Relaxed structures: Co2NiPt2CuAl6

A uniaxial stress strained Co2NiPt2CuAl6 along [001]. Positive strain is tensile. Indices refer to the conventional cell of the ordered crystal (Pmm2). The atoms and the rest of the lattice relaxed, so that the only stress is the imposed one.

Co2NiPt2CuAl6 (Pmm2), relaxed in PBEsol (GPAW):
{"group": "Pmm2", "cell": {"a": 3.107, "b": 4.054, "c": 12.135}, "sites": [["Al", "1c", 0.5, 0, 0.1583], ["Al", "1c", 0.5, 0, 0.5029], ["Al", "1c", 0.5, 0, 0.8439], ["Al", "1d", 0.5, 0.5, 0.0095], ["Al", "1d", 0.5, 0.5, 0.3285], ["Al", "1d", 0.5, 0.5, 0.658], ["Co", "1a", 0, 0, 0.0027], ["Co", "1b", 0, 0.5, 0.1667], ["Cu", "1a", 0, 0, 0.6702], ["Ni", "1b", 0, 0.5, 0.4941], ["Pt", "1a", 0, 0, 0.3307], ["Pt", "1b", 0, 0.5, 0.8346]]}

Co2NiPt2CuAl6 (Pmm2), +0.8% uniaxial strain along [001], relaxed in PBEsol (GPAW):
{"group": "Pmm2", "cell": {"a": 3.089, "b": 4.057, "c": 12.229}, "sites": [["Al", "1c", 0.5, 0, 0.1582], ["Al", "1c", 0.5, 0, 0.5029], ["Al", "1c", 0.5, 0, 0.8442], ["Al", "1d", 0.5, 0.5, 0.0097], ["Al", "1d", 0.5, 0.5, 0.3283], ["Al", "1d", 0.5, 0.5, 0.6577], ["Co", "1a", 0, 0, 0.0027], ["Co", "1b", 0, 0.5, 0.1668], ["Cu", "1a", 0, 0, 0.6705], ["Ni", "1b", 0, 0.5, 0.4938], ["Pt", "1a", 0, 0, 0.3307], ["Pt", "1b", 0, 0.5, 0.8345]]}

Co2NiPt2CuAl6 (Pmm2), +1.6% uniaxial strain along [001], relaxed in PBEsol (GPAW):
{"group": "Pmm2", "cell": {"a": 3.07, "b": 4.062, "c": 12.327}, "sites": [["Al", "1c", 0.5, 0, 0.1582], ["Al", "1c", 0.5, 0, 0.5029], ["Al", "1c", 0.5, 0, 0.8445], ["Al", "1d", 0.5, 0.5, 0.0098], ["Al", "1d", 0.5, 0.5, 0.3283], ["Al", "1d", 0.5, 0.5, 0.6574], ["Co", "1a", 0, 0, 0.0026], ["Co", "1b", 0, 0.5, 0.1669], ["Cu", "1a", 0, 0, 0.6708], ["Ni", "1b", 0, 0.5, 0.4936], ["Pt", "1a", 0, 0, 0.3306], ["Pt", "1b", 0, 0.5, 0.8343]]}

Co2NiPt2CuAl6 (Pmm2), +2.4% uniaxial strain along [001], relaxed in PBEsol (GPAW):
{"group": "Pmm2", "cell": {"a": 3.048, "b": 4.07, "c": 12.424}, "sites": [["Al", "1c", 0.5, 0, 0.1582], ["Al", "1c", 0.5, 0, 0.503], ["Al", "1c", 0.5, 0, 0.845], ["Al", "1d", 0.5, 0.5, 0.0099], ["Al", "1d", 0.5, 0.5, 0.3281], ["Al", "1d", 0.5, 0.5, 0.657], ["Co", "1a", 0, 0, 0.0026], ["Co", "1b", 0, 0.5, 0.1671], ["Cu", "1a", 0, 0, 0.6712], ["Ni", "1b", 0, 0.5, 0.4934], ["Pt", "1a", 0, 0, 0.3307], ["Pt", "1b", 0, 0.5, 0.8339]]}

Co2NiPt2CuAl6 (Pmm2), +2.4% uniaxial strain along [001], other dimensions held, relaxed in PBEsol (GPAW):
{"group": "Pmm2", "cell": {"a": 3.108, "b": 4.054, "c": 12.424}, "sites": [["Al", "1c", 0.5, 0, 0.1584], ["Al", "1c", 0.5, 0, 0.5023], ["Al", "1c", 0.5, 0, 0.8453], ["Al", "1d", 0.5, 0.5, 0.0097], ["Al", "1d", 0.5, 0.5, 0.3278], ["Al", "1d", 0.5, 0.5, 0.6577], ["Co", "1a", 0, 0, 0.003], ["Co", "1b", 0, 0.5, 0.1667], ["Cu", "1a", 0, 0, 0.6706], ["Ni", "1b", 0, 0.5, 0.4934], ["Pt", "1a", 0, 0, 0.3305], ["Pt", "1b", 0, 0.5, 0.8344]]}
